Relaxed structures: SrCaYAgSe4

Biaxial strain was applied to SrCaYAgSe4 in the (001) plane. Positive strain is tensile. Indices refer to the conventional cell of the ordered crystal (P2/m). The atoms and the rest of the lattice relaxed, so that the only stress is the imposed one.

SrCaYAgSe4 (P2/m), relaxed in r2SCAN:
{"group": "P2/m", "cell": {"a": 7.208, "b": 4.209, "c": 7.36, "beta": 109.37}, "sites": [["Ag", "1a", 0, 0, 0], ["Ca", "1g", 0.5, 0, 0.5], ["Se", "2m", 0.2373, 0, 0.7313], ["Se", "2n", 0.2394, 0.5, 0.2586], ["Sr", "1e", 0.5, 0.5, 0], ["Y", "1f", 0, 0.5, 0.5]]}

SrCaYAgSe4 (P2/m), -1.6% biaxial strain in the (001) plane, relaxed in r2SCAN:
{"group": "P2/m", "cell": {"a": 7.092, "b": 4.142, "c": 7.448, "beta": 108.98}, "sites": [["Ag", "1a", 0, 0, 0], ["Ca", "1g", 0.5, 0, 0.5], ["Se", "2m", 0.2379, 0, 0.731], ["Se", "2n", 0.239, 0.5, 0.2579], ["Sr", "1e", 0.5, 0.5, 0], ["Y", "1f", 0, 0.5, 0.5]]}

SrCaYAgSe4 (P2/m), -1.6% biaxial strain in the (001) plane, relaxed in PBEsol:
{"group": "P2/m", "cell": {"a": 6.996, "b": 4.09, "c": 7.374, "beta": 109.39}, "sites": [["Ag", "1a", 0, 0, 0], ["Ca", "1g", 0.5, 0, 0.5], ["Se", "2m", 0.2388, 0, 0.731], ["Se", "2n", 0.2342, 0.5, 0.2529], ["Sr", "1e", 0.5, 0.5, 0], ["Y", "1f", 0, 0.5, 0.5]]}

SrCaYAgSe4 (P2/m), -0.8% biaxial strain in the (001) plane, relaxed in r2SCAN:
{"group": "P2/m", "cell": {"a": 7.15, "b": 4.176, "c": 7.404, "beta": 109.18}, "sites": [["Ag", "1a", 0, 0, 0], ["Ca", "1g", 0.5, 0, 0.5], ["Se", "2m", 0.2376, 0, 0.7311], ["Se", "2n", 0.2392, 0.5, 0.2583], ["Sr", "1e", 0.5, 0.5, 0], ["Y", "1f", 0, 0.5, 0.5]]}

SrCaYAgSe4 (P2/m), -0.8% biaxial strain in the (001) plane, relaxed in PBEsol:
{"group": "P2/m", "cell": {"a": 7.053, "b": 4.123, "c": 7.326, "beta": 109.61}, "sites": [["Ag", "1a", 0, 0, 0], ["Ca", "1g", 0.5, 0, 0.5], ["Se", "2m", 0.2385, 0, 0.7312], ["Se", "2n", 0.2343, 0.5, 0.2531], ["Sr", "1e", 0.5, 0.5, 0], ["Y", "1f", 0, 0.5, 0.5]]}

SrCaYAgSe4 (P2/m), +0.8% biaxial strain in the (001) plane, relaxed in r2SCAN:
{"group": "P2/m", "cell": {"a": 7.265, "b": 4.243, "c": 7.315, "beta": 109.58}, "sites": [["Ag", "1a", 0, 0, 0], ["Ca", "1g", 0.5, 0, 0.5], ["Se", "2m", 0.237, 0, 0.7316], ["Se", "2n", 0.2397, 0.5, 0.2591], ["Sr", "1e", 0.5, 0.5, 0], ["Y", "1f", 0, 0.5, 0.5]]}

SrCaYAgSe4 (P2/m), +0.8% biaxial strain in the (001) plane, relaxed in PBEsol:
{"group": "P2/m", "cell": {"a": 7.167, "b": 4.19, "c": 7.229, "beta": 110.03}, "sites": [["Ag", "1a", 0, 0, 0], ["Ca", "1g", 0.5, 0, 0.5], ["Se", "2m", 0.2379, 0, 0.7315], ["Se", "2n", 0.2348, 0.5, 0.2537], ["Sr", "1e", 0.5, 0.5, 0], ["Y", "1f", 0, 0.5, 0.5]]}

SrCaYAgSe4 (P2/m), +1.6% biaxial strain in the (001) plane, relaxed in r2SCAN:
{"group": "P2/m", "cell": {"a": 7.271, "b": 4.277, "c": 7.323, "beta": 109.78}, "sites": [["Ag", "1a", 0, 0, 0], ["Ca", "1g", 0.5, 0, 0.5], ["Se", "2m", 0.2682, 0, 0.7633], ["Se", "2n", 0.2595, 0.5, 0.2399], ["Sr", "1f", 0, 0.5, 0.5], ["Y", "1e", 0.5, 0.5, 0]]}

SrCaYAgSe4 (P2/m), +1.6% biaxial strain in the (001) plane, relaxed in PBEsol:
{"group": "P2/m", "cell": {"a": 7.18, "b": 4.223, "c": 7.224, "beta": 110.24}, "sites": [["Ag", "1a", 0, 0, 0], ["Ca", "1g", 0.5, 0, 0.5], ["Se", "2m", 0.2682, 0, 0.7624], ["Se", "2n", 0.2541, 0.5, 0.2351], ["Sr", "1f", 0, 0.5, 0.5], ["Y", "1e", 0.5, 0.5, 0]]}

SrCaYAgSe4 (P2/m), +1.6% biaxial strain in the (001) plane, other dimensions held, relaxed in r2SCAN:
{"group": "P2/m", "cell": {"a": 7.323, "b": 4.277, "c": 7.372, "beta": 109.66}, "sites": [["Ag", "1a", 0, 0, 0], ["Ca", "1g", 0.5, 0, 0.5], ["Se", "2m", 0.2369, 0, 0.7307], ["Se", "2n", 0.2395, 0.5, 0.26], ["Sr", "1e", 0.5, 0.5, 0], ["Y", "1f", 0, 0.5, 0.5]]}

SrCaYAgSe4 (P2/m), +1.6% biaxial strain in the (001) plane, other dimensions held, relaxed in PBEsol:
{"group": "P2/m", "cell": {"a": 7.224, "b": 4.223, "c": 7.291, "beta": 110.11}, "sites": [["Ag", "1a", 0, 0, 0], ["Ca", "1g", 0.5, 0, 0.5], ["Se", "2m", 0.2379, 0, 0.7304], ["Se", "2n", 0.2342, 0.5, 0.2544], ["Sr", "1e", 0.5, 0.5, 0], ["Y", "1f", 0, 0.5, 0.5]]}
